Crystal record: V5CoSb3 (P63/mcm)

The starting structure is that of Ti5NiSn3 (P63/mcm), with Ti replaced by V, Ni replaced by Co, and Sn replaced by Sb.

Method
VASP relaxed the atoms and the lattice in PBE, with PBE PAW potentials (V_pv, Co, Sb), a 520 eV cutoff, Gaussian smearing of 0.1 eV and 4×4×5 k-points along the computed cell's own vectors. The spins are collinear and spin–orbit coupling is left out, so no moment has an orbital part. An atom's moment is the part within a sphere round it, so the atoms' moments needn't add up to the cell's. In a test, a search of spin orders like the one below ended with antiparallel spins for three in four known antiferromagnets, and with parallel ones for seven in eight ferromagnets.

Computing times, on virtual CPUs of a shared server
Method | k-points | Work | Runs | Total CPU time
PBE (VASP) | 4×4×5 | 1 cell of 18 atoms, relaxed | 5 | 3.8 h
A total includes any relaxation, mostly from another method's geometry, and further runs for band edges, spin states, other properties or references, whose cells and meshes can differ.

A machine-learned potential finds that the relaxed structure, once disturbed, distorts and gains about 7 meV per atom or more. The PBE formation energy is against the pure elements, each relaxed by the same method, and has no fitted corrections. In a test on known compounds, such values lay typically 0.05 eV per atom from measured enthalpies, and over 0.18 in one case of ten.

Structure
The crystal is hexagonal, P63/mcm (No. 193), with a = 7.950 Å, c = 5.204 Å. These and the sites are of the conventional cell, and the computed one has 18 atoms.

Element | Site | Position | Spin moment in PBE (μB)
V | 6g | 0, 0.7382, 1/4 | 0.40
V | 4d | 1/3, 2/3, 0 | 0.26
Co | 2b | 0, 0, 0 | −0.26
Sb | 6g | 0, 0.3842, 1/4 | −0.02

Results
Property | Method and value
Net spin moment of the 18-atom cell | PBE gives 3.10 μB
Formation energy | PBE gives 0.027 eV/atom
Volume | PBE gives 15.83 Å³ per atom

In PBE the state given has antiparallel spins that don't cancel, and no gap or one of under 0.1 eV. Its spins started with sizes of 2.5 μB on V and 2.5 μB on Co. The crystal was first relaxed from a start with parallel spins, and two other patterns of signs were then tried at that geometry. The first state is the one given. The nearest other had no atom with a moment of 0.1 μB or more, with a net moment of 0.00 μB for this cell, and lay 2 meV per atom of V above it. So small a difference leaves the true order open. The relaxation kept the symmetry of the atoms and their starting spins. Any distortions of under 0.02 Å were then averaged out.

As the formation energy is positive, the crystal is unstable against its elements in this method.